Relaxed structures: Al2B4PAs5

One point defect at a time was put into Al2B4PAs5: Al vacancy (next to 2 As and 2 P); As vacancy (site 4 of 5). The perfect cell has 36 atoms. Its lattice was held, and the atoms relaxed.

Al2B4PAs5 (Cm), relaxed in vdW-DF3-opt2 (Quantum ESPRESSO):
{"group": "Cm", "cell": {"a": 13.092, "b": 3.546, "c": 8.771, "beta": 105.97}, "sites": [["Al", "2a", 0.1746, 0.5, 0.9842], ["Al", "2a", 0.4068, 0, 0.9184], ["As", "2a", 0.0597, 0.5, 0.152], ["As", "2a", 0.1058, 0.5, 0.6942], ["As", "2a", 0.2221, 0, 0.4463], ["As", "2a", 0.2891, 0, 0.0826], ["As", "2a", 0.4411, 0.5, 0.393], ["B", "2a", 0.008, 0, 0.6351], ["B", "2a", 0.0679, 0, 0.2856], ["B", "2a", 0.2397, 0.5, 0.5887], ["B", "2a", 0.3475, 0, 0.33], ["P", "2a", 0.3878, 0.5, 0.7398]]}

Al2B4PAs5 (Cm), relaxed in r2SCAN+D3(BJ) (our DFT code):
{"group": "Cm", "cell": {"a": 12.999, "b": 3.516, "c": 8.698, "beta": 105.92}, "sites": [["Al", "2a", 0.175, 0.5, 0.9845], ["Al", "2a", 0.4064, 0, 0.9191], ["As", "2a", 0.0594, 0.5, 0.1511], ["As", "2a", 0.106, 0.5, 0.6946], ["As", "2a", 0.222, 0, 0.446], ["As", "2a", 0.2891, 0, 0.0833], ["As", "2a", 0.4414, 0.5, 0.3931], ["B", "2a", 0.0084, 0, 0.6351], ["B", "2a", 0.068, 0, 0.285], ["B", "2a", 0.2389, 0.5, 0.5881], ["B", "2a", 0.3477, 0, 0.3303], ["P", "2a", 0.3876, 0.5, 0.7399]]}

A neutral Al vacancy (next to 2 As and 2 P) in Al2B4PAs5 (Cm), 36-atom cell, spin-polarized, relaxed in r2SCAN (our DFT code):
35
Lattice="-6.5318 5.2989 0.0297 6.5318 5.2989 -0.0297 2.3539 0 -8.4055" pbc="T T T"
As 6.43 3.533 -7.66
As -0.668 5.213 -7.695
As 5.864 7.152 -7.724
As 2.814 1.79 -7.199
As 2.814 5.275 -7.199
As 2.451 8.831 -7.181
B 2.562 3.533 -6.056
B -3.977 5.308 -5.998
B 2.555 7.056 -6.027
B -0.43 1.79 -5.624
B -0.43 5.275 -5.624
B -0.379 8.831 -5.583
As 0.672 3.533 -5.094
As 7.194 5.346 -5.089
As 0.662 7.018 -5.06
As 4.197 3.533 -4.713
As 4.197 7.083 -4.678
As -2.335 5.281 -4.648
B 4.1 5.28 -3.484
B -2.432 7.084 -3.454
B -2.451 3.533 -3.434
B 0.962 3.533 -3.055
B -5.611 5.329 -3.006
B 0.921 7.035 -3.036
As 2.078 8.831 -2.605
As 2.119 1.791 -2.529
As 2.119 5.274 -2.529
P -0.869 3.533 -2.174
P 5.642 5.156 -2.214
P -0.89 7.208 -2.184
Al -1.067 1.682 -0.698
Al -1.067 5.383 -0.698
Al 2.088 8.831 -0.195
Al 2.529 5.185 -0.093
Al -4.003 7.179 -0.063

A neutral Al vacancy (next to 2 As and 2 P) in Al2B4PAs5 (Cm), 36-atom cell, spin-polarized, relaxed in PBEsol (our DFT code):
35
Lattice="-6.4808 5.2734 0.0366 6.4808 5.2734 -0.0366 2.3443 0 -8.411" pbc="T T T"
As 6.42 3.516 -7.671
As -0.657 5.185 -7.686
As 5.824 7.119 -7.723
As 2.797 1.778 -7.188
As 2.797 5.253 -7.188
As 2.451 8.789 -7.168
B 2.535 3.516 -6.06
B -3.934 5.284 -5.986
B 2.547 7.02 -6.023
B -0.425 1.778 -5.623
B -0.425 5.253 -5.623
B -0.374 8.789 -5.59
As 0.663 3.516 -5.096
As 7.14 5.317 -5.099
As 0.659 6.987 -5.062
As 4.164 3.516 -4.726
As 4.172 7.044 -4.675
As -2.309 5.261 -4.638
B 4.069 5.25 -3.49
B -2.412 7.055 -3.454
B -2.421 3.516 -3.432
B 0.956 3.516 -3.061
B -5.56 5.297 -3.003
B 0.92 7.007 -3.039
As 2.073 8.789 -2.626
As 2.102 1.781 -2.545
As 2.102 5.25 -2.545
P -0.856 3.516 -2.176
P 5.6 5.086 -2.221
P -0.881 7.218 -2.184
Al -1.056 1.652 -0.705
Al -1.056 5.379 -0.705
Al 2.056 8.789 -0.214
Al 2.506 5.143 -0.105
Al -3.975 7.162 -0.069

A neutral Al vacancy (next to 2 As and 2 P) in Al2B4PAs5 (Cm), 36-atom cell, spin-polarized, relaxed in r2SCAN+D3(BJ) (our DFT code):
35
Lattice="-6.4995 5.2737 0.0315 6.4995 5.2737 -0.0315 2.3446 0 -8.3758" pbc="T T T"
As -0.663 5.187 -7.666
As 5.836 7.118 -7.697
As 6.41 3.516 -7.639
As 2.803 1.782 -7.174
As 2.803 5.25 -7.174
As 2.44 8.789 -7.159
B 2.548 3.516 -6.036
B -3.954 5.284 -5.975
B 2.545 7.021 -6.007
B -0.427 1.781 -5.602
B -0.427 5.251 -5.602
B -0.377 8.789 -5.565
As 0.668 3.516 -5.076
As 7.159 5.32 -5.072
As 0.66 6.985 -5.041
As 4.176 3.516 -4.7
As 4.178 7.048 -4.661
As -2.322 5.257 -4.629
B 4.079 5.253 -3.471
B -2.437 3.516 -3.42
B -2.421 7.052 -3.44
B 0.958 3.516 -3.043
B -5.58 5.301 -2.991
B 0.919 7.004 -3.022
As 2.072 8.789 -2.598
As 2.109 1.782 -2.521
As 2.109 5.249 -2.521
P -0.864 3.516 -2.164
P 5.614 5.118 -2.202
P -0.885 7.188 -2.17
Al -1.062 1.669 -0.696
Al -1.062 5.362 -0.696
Al 2.074 8.789 -0.199
Al 2.517 5.156 -0.097
Al -3.983 7.149 -0.065

A neutral As vacancy (site 4 of 5) in Al2B4PAs5 (Cm), 36-atom cell, relaxed in r2SCAN (our DFT code) (doubtful: the result may have an error that comes from the set-up or the analysis):
35
Lattice="-6.5318 5.2989 0.0297 6.5318 5.2989 -0.0297 2.3539 0 -8.4055" pbc="T T T"
Al 4.138 5.299 -8.391
As 5.762 3.654 -7.736
As -0.325 5.299 -7.689
As 5.762 6.944 -7.736
As 2.758 1.717 -7.222
As 2.758 8.881 -7.222
B -3.962 5.299 -6.002
B 2.6 3.274 -5.931
B 2.6 7.323 -5.931
B -0.419 1.761 -5.656
B -0.419 8.836 -5.656
B -0.328 5.299 -5.627
As 0.72 3.498 -5.112
As 7.201 5.299 -5.142
As 0.72 7.1 -5.112
As 4.21 3.538 -4.702
As -2.294 5.299 -4.68
As 4.21 7.06 -4.702
B 4.06 5.299 -3.495
B -2.43 3.562 -3.447
B -2.43 7.036 -3.447
B 0.989 3.515 -3.059
B 0.989 7.083 -3.059
B -5.562 5.299 -3.045
As 2.121 1.746 -2.558
As 2.121 8.852 -2.558
As 2.108 5.299 -2.53
P -0.851 3.534 -2.182
P 5.654 5.299 -2.246
P -0.851 7.064 -2.182
Al -1.159 1.741 -0.692
Al -1.159 8.857 -0.692
Al -0.693 5.299 -0.629
Al -4.107 3.606 -0.086
Al -4.107 6.992 -0.086

A neutral As vacancy (site 4 of 5) in Al2B4PAs5 (Cm), 36-atom cell, relaxed in PBEsol (our DFT code) (doubtful: the result may have an error that comes from the set-up or the analysis):
35
Lattice="-6.4808 5.2734 0.0366 6.4808 5.2734 -0.0366 2.3443 0 -8.411" pbc="T T T"
Al 4.016 5.273 -8.258
As 5.72 3.653 -7.722
As -0.315 5.273 -7.675
As 5.72 6.894 -7.722
As 2.743 1.718 -7.22
As 2.743 8.829 -7.22
B 2.601 3.312 -5.969
B -3.922 5.273 -6.006
B 2.601 7.235 -5.969
B -0.398 1.76 -5.646
B -0.324 5.273 -5.619
B -0.398 8.787 -5.646
As 7.157 5.273 -5.151
As 0.731 3.495 -5.114
As 0.731 7.052 -5.114
As 4.188 3.528 -4.708
As -2.271 5.273 -4.689
As 4.188 7.018 -4.708
B -2.41 3.54 -3.464
B 4.036 5.273 -3.49
B -2.41 7.007 -3.464
B 0.996 3.508 -3.059
B 0.996 7.039 -3.059
B -5.502 5.273 -3.046
As 2.115 1.742 -2.58
As 2.115 8.805 -2.58
As 2.099 5.273 -2.485
P 5.629 5.273 -2.267
P -0.843 3.508 -2.21
P -0.843 7.039 -2.21
Al -1.155 1.729 -0.696
Al -0.726 5.273 -0.665
Al -1.155 8.818 -0.696
Al -4.078 3.585 -0.099
Al -4.078 6.962 -0.099

A neutral As vacancy (site 4 of 5) in Al2B4PAs5 (Cm), 36-atom cell, relaxed in vdW-DF3-opt2 (Quantum ESPRESSO) (doubtful: the result may have an error that comes from the set-up or the analysis):
35
Lattice="-6.5459 5.3192 0.0359 6.5459 5.3192 -0.0359 2.3668 0 -8.4458" pbc="T T T"
Al 4.076 5.319 -8.333
As 5.774 3.682 -7.774
As 5.774 6.957 -7.774
As -0.316 5.319 -7.723
As 2.769 1.729 -7.263
As 2.769 8.909 -7.263
B 2.623 3.328 -5.988
B -3.964 5.319 -6.03
B 2.623 7.31 -5.988
B -0.406 1.773 -5.678
B -0.406 8.866 -5.678
B -0.325 5.319 -5.649
As 7.226 5.319 -5.172
As 0.733 3.521 -5.136
As 0.733 7.117 -5.136
As 4.23 3.556 -4.725
As -2.293 5.319 -4.705
As 4.23 7.083 -4.725
B -2.428 3.574 -3.466
B 4.081 5.319 -3.502
B -2.428 7.064 -3.466
B 0.997 3.535 -3.068
B -5.568 5.319 -3.053
B 0.997 7.103 -3.068
As 2.132 1.754 -2.577
As 2.132 8.884 -2.577
As 2.12 5.319 -2.502
P 5.679 5.319 -2.266
P -0.851 3.543 -2.204
P -0.851 7.096 -2.204
Al -1.167 1.744 -0.704
Al -0.711 5.319 -0.655
Al -1.167 8.894 -0.704
Al -4.116 3.618 -0.089
Al -4.116 7.02 -0.089

A neutral As vacancy (site 4 of 5) in Al2B4PAs5 (Cm), 36-atom cell, relaxed in r2SCAN+D3(BJ) (our DFT code) (doubtful: the result may have an error that comes from the set-up or the analysis):
35
Lattice="-6.4995 5.2737 0.0315 6.4995 5.2737 -0.0315 2.3446 0 -8.3758" pbc="T T T"
Al 4.1 5.274 -8.333
As 5.734 3.639 -7.707
As -0.322 5.274 -7.658
As 5.734 6.908 -7.707
As 2.747 1.713 -7.199
As 2.747 8.835 -7.199
B -3.941 5.274 -5.982
B 2.592 3.278 -5.923
B 2.592 7.27 -5.923
B -0.413 1.755 -5.632
B -0.328 5.274 -5.603
B -0.413 8.793 -5.632
As 0.72 3.486 -5.094
As 7.169 5.274 -5.125
As 0.72 7.062 -5.094
As 4.191 3.524 -4.687
As -2.282 5.274 -4.665
As 4.191 7.023 -4.687
B 4.042 5.274 -3.479
B -2.419 3.544 -3.438
B -2.419 7.003 -3.438
B 0.989 3.501 -3.046
B -5.53 5.274 -3.033
B 0.989 7.046 -3.046
As 2.114 1.738 -2.552
As 2.114 8.809 -2.552
As 2.101 5.274 -2.507
P -0.847 3.516 -2.177
P 5.631 5.274 -2.24
P -0.847 7.031 -2.177
Al -1.156 1.732 -0.69
Al -1.156 8.815 -0.69
Al -0.697 5.274 -0.627
Al -4.088 3.589 -0.09
Al -4.088 6.958 -0.09
